Relaxed structures: FeNbO2Se2

In FeNbO2Se2, the spins of the Fe atoms were started parallel, alternating in sign from one plane of Fe to the next, or absent. Indices refer to the conventional cell of the ordered crystal (P2/m). The atoms, the lattice and the sizes of the moments relaxed in each state.

FeNbO2Se2 (P2/m), spins ferromagnetic, relaxed in rev-vdW-DF2 (VASP):
{"group": "P2/m", "cell": {"a": 5.411, "b": 3.16, "c": 5.701, "beta": 94.12}, "sites": [["Fe", "1e", 0.5, 0.5, 0], ["Nb", "1a", 0, 0, 0], ["O", "2m", 0.3162, 0, 0.8517], ["Se", "2n", 0.2078, 0.5, 0.326]]}

FeNbO2Se2 (P2/m), spins alternating (010) planes, relaxed in rev-vdW-DF2 (VASP):
{"group": "P2/m", "cell": {"a": 5.472, "b": 6.401, "c": 5.694, "beta": 95.26}, "sites": [["Fe", "1d", 0.5, 0, 0], ["Fe", "1e", 0.5, 0.5, 0], ["Nb", "2i", 0, 0.2501, 0], ["O", "4o", 0.3092, 0.2499, 0.8549], ["Se", "2m", 0.2107, 0, 0.3245], ["Se", "2n", 0.2108, 0.5, 0.3245]]}

FeNbO2Se2 (P2/m), spins alternating (100) planes, relaxed in rev-vdW-DF2 (VASP):
{"group": "P2/m", "cell": {"a": 5.287, "b": 3.092, "c": 5.84, "beta": 94.71}, "sites": [["Fe", "1e", 0.5, 0.5, 0], ["Nb", "1a", 0, 0, 0], ["O", "2m", 0.3259, 0, 0.8545], ["Se", "2n", 0.2169, 0.5, 0.3172]]}

FeNbO2Se2 (P2/m), no spin, relaxed in rev-vdW-DF2 (VASP):
{"group": "P2/m", "cell": {"a": 5.246, "b": 3.082, "c": 5.816, "beta": 95.08}, "sites": [["Fe", "1e", 0.5, 0.5, 0], ["Nb", "1a", 0, 0, 0], ["O", "2m", 0.3249, 0, 0.8501], ["Se", "2n", 0.2221, 0.5, 0.3185]]}
